Mg3WN4 (Pmn21)

The starting structure is a calculated one from the Open Quantum Materials Database.

Method
The geometry is from r2SCAN (VASP, 520 eV cutoff) under symmetry constraints. Single-point runs followed with the hybrid HSE06 (VASP).

Computing times, on virtual CPUs of a shared Intel Xeon server
Method | k-points | One run
r2SCAN (VASP) | 4×5×5 | 3.9 min on 2 CPUs
SCAN+rVV10 (VASP) | 4×5×5 | 2.4 min on 4 CPUs
mBJ (VASP) | 4×5×5 | 26 min on 1 CPU
PBE0 (VASP) | 2×3×3 | 2.3 min on 16 CPUs
HSE06 (VASP) | 3×3×3 | 4.8 min on 16 CPUs
One run is the wall time to compute the 16-atom cell from scratch, at fixed geometry with those k-points, plus any analysis of its bands, orbitals and charges, which differs between methods. Semilocal runs correct the energies, forces and stresses of HSE06 (VASP) for a coarse k-mesh, and a single run's time leaves them out.

Spin-orbit coupling is left out of the properties listed below, though the crystal holds W. The HSE06 k-mesh is coarse, which can put its gap about 0.05 eV off.

Structure
The crystal is orthorhombic (Pmn21). Its primitive cell in extended XYZ format, in Å:
16
Lattice="6.7329 0 0 0 5.821 0 0 0 5.2398" pbc="T T T"
N 0 5.022 2.102
N 3.366 0.799 4.722
N 0 1.005 4.521
N 3.366 4.816 1.901
N 1.559 1.882 2.099
N 1.807 3.939 4.719
N 5.174 1.882 2.099
N 4.926 3.939 4.719
Mg 0 4.875 5.236
Mg 3.366 0.946 2.617
Mg 1.668 3.892 2.62
Mg 1.699 1.928 5.239
Mg 5.065 3.892 2.62
Mg 5.034 1.928 5.239
W 0 0.992 2.663
W 3.366 4.829 0.043

Stability
At 0 K, PBEsol in the program VASP finds no imaginary vibration at the zone centre.

Properties
Band gap (eV): r2SCAN gives 4.09, HSE06 gives 4.84
Formation energy (eV/atom): r2SCAN gives −1.116
Volume per atom (Å³): r2SCAN gives 12.84

In r2SCAN the gap is indirect; the valence edge is mainly N p.

Experiment
The measured lattice constant c is 5.23247 Å at 295 K (Berseneva et al., 2026), while r2SCAN gives 5.240 Å. The measured lattice constant b is 5.85364 Å at 295 K (Berseneva et al., 2026), while r2SCAN gives 5.821 Å. The measured lattice constant a is 6.75051 Å at 295 K (Berseneva et al., 2026), while r2SCAN gives 6.733 Å. The measured volume per atom is 12.92 Å³ at 295 K (Berseneva et al., 2026), while r2SCAN gives 12.84 Å³.